Relaxed structures: Ti7Co6

In Ti7Co6, a fraction x of the Co atoms was replaced by Fe. Every composition used one cell of 13 atoms with 6 of these sites, and the atoms and the lattice relaxed.

Ti7Co6 (R-3m), relaxed in PBEsol:
{"group": "R-3m", "cell": {"a": 4.865, "c": 24.562}, "sites": [["Co", "18h", 0.005, 0.5025, 0.4112], ["Ti", "3a", 0, 0, 0], ["Ti", "6c", 0, 0, 0.1677], ["Ti", "6c", 0, 0, 0.3442], ["Ti", "6c", 0, 0, 0.4481]]}

Ti7FeCo5 (Cm), spin-polarized, relaxed in r2SCAN (doubtful):
{"group": "Cm", "cell": {"a": 8.392, "b": 4.896, "c": 9.028, "beta": 108.9}, "sites": [["Co", "2a", 0.4064, 0.5, 0.233], ["Co", "4b", 0.1613, 0.2555, 0.2329], ["Co", "4b", 0.3401, 0.246, 0.7682], ["Fe", "2a", 0.0945, 0, 0.7689], ["Ti", "2a", 0.0554, 0.5, 0.6479], ["Ti", "2a", 0.1514, 0.5, 0.9688], ["Ti", "2a", 0.1661, 0, 0.4901], ["Ti", "2a", 0.3314, 0.5, 0.4884], ["Ti", "2a", 0.3455, 0, 0.0458], ["Ti", "2a", 0.4474, 0, 0.3445], ["Ti", "2a", 0.4991, 0.5, 0.0104]]}

Ti7Fe4Co2 (C2/m), spin-polarized, relaxed in r2SCAN (doubtful):
{"group": "C2/m", "cell": {"a": 8.371, "b": 4.863, "c": 9.345, "beta": 106.79}, "sites": [["Co", "4i", 0.0898, 0, 0.7701], ["Fe", "8j", 0.1646, 0.2539, 0.2298], ["Ti", "2a", 0, 0, 0], ["Ti", "4i", 0.0453, 0.5, 0.6427], ["Ti", "4i", 0.15, 0.5, 0.9505], ["Ti", "4i", 0.1674, 0, 0.5005]]}

Ti7Fe5Co (Cm), spin-polarized, relaxed in r2SCAN (doubtful):
{"group": "Cm", "cell": {"a": 8.424, "b": 4.876, "c": 9.328, "beta": 107.22}, "sites": [["Co", "2a", 0.0908, 0, 0.7696], ["Fe", "2a", 0.4082, 0.5, 0.2292], ["Fe", "4b", 0.1618, 0.2533, 0.2293], ["Fe", "4b", 0.336, 0.2459, 0.7696], ["Ti", "2a", 0.0019, 0, 0.9986], ["Ti", "2a", 0.0467, 0.5, 0.6447], ["Ti", "2a", 0.1525, 0.5, 0.9521], ["Ti", "2a", 0.1664, 0, 0.4993], ["Ti", "2a", 0.3316, 0.5, 0.4969], ["Ti", "2a", 0.3525, 0, 0.0523], ["Ti", "2a", 0.4538, 0, 0.3596]]}
